Relaxed structures: BeZn3Te4

The Be and Zn atoms of BeZn3Te4 were arranged in different patterns on the sites that they share. All patterns used one cell of 16 atoms with 8 of these sites, and the atoms and the lattice relaxed.

BeZn3Te4 (Cm), Cm order with 42% unlike pairs, relaxed in PBE (GPAW):
{"group": "Cm", "cell": {"a": 14.148, "b": 4.266, "c": 7.408, "beta": 99.85}, "sites": [["Be", "2a", 0.1246, 0.5, 0.8757], ["Te", "2a", 0.0638, 0.5, 0.1708], ["Te", "2a", 0.0692, 0, 0.7059], ["Te", "2a", 0.301, 0.5, 0.9333], ["Te", "2a", 0.3155, 0, 0.4387], ["Zn", "2a", 0.1248, 0, 0.3754], ["Zn", "2a", 0.3729, 0, 0.1185], ["Zn", "2a", 0.3783, 0.5, 0.6318]]}

BeZn3Te4 (Cm), Cm order with 46% unlike pairs, relaxed in PBE (GPAW):
{"group": "Cm", "cell": {"a": 14.799, "b": 8.54, "c": 7.39, "beta": 109.56}, "sites": [["Be", "2a", 0.1265, 0, 0.7581], ["Be", "2a", 0.3717, 0, 0.2453], ["Te", "2a", 0.0506, 0.5, 0.3605], ["Te", "2a", 0.0671, 0, 0.4032], ["Te", "2a", 0.3061, 0, 0.8892], ["Te", "2a", 0.3115, 0.5, 0.8722], ["Te", "4b", 0.0648, 0.2375, 0.8708], ["Te", "4b", 0.3147, 0.2369, 0.3694], ["Zn", "2a", 0.1214, 0.5, 0.7441], ["Zn", "2a", 0.3766, 0.5, 0.2553], ["Zn", "4b", 0.1242, 0.2464, 0.2516], ["Zn", "4b", 0.3744, 0.2452, 0.7504]]}

BeZn3Te4 (Pm), relaxed in PBE (GPAW):
{"group": "Pm", "cell": {"a": 7.404, "b": 4.269, "c": 7.409, "beta": 109.6}, "sites": [["Be", "1a", 0.2493, 0, 0.7499], ["Te", "1a", 0.1301, 0, 0.3927], ["Te", "1a", 0.6067, 0, 0.8693], ["Te", "1b", 0.1349, 0.5, 0.8646], ["Te", "1b", 0.6244, 0.5, 0.3753], ["Zn", "1a", 0.7503, 0, 0.249], ["Zn", "1b", 0.2474, 0.5, 0.2486], ["Zn", "1b", 0.7508, 0.5, 0.7521]]}

BeZn3Te4 (Cc), relaxed in PBE (GPAW):
{"group": "Cc", "cell": {"a": 14.796, "b": 8.549, "c": 7.382, "beta": 109.38}, "sites": [["Be", "4a", 0.2493, 0.121, 0.2513], ["Te", "4a", 0.1884, 0.3623, 0.3631], ["Te", "4a", 0.1932, 0.1123, 0.8921], ["Te", "4a", 0.4271, 0.1245, 0.3675], ["Te", "4a", 0.4375, 0.3748, 0.8794], ["Zn", "4a", 0.0022, 0.1258, 0.7577], ["Zn", "4a", 0.2482, 0.3709, 0.7487], ["Zn", "4a", 0.4977, 0.1248, 0.7462]]}
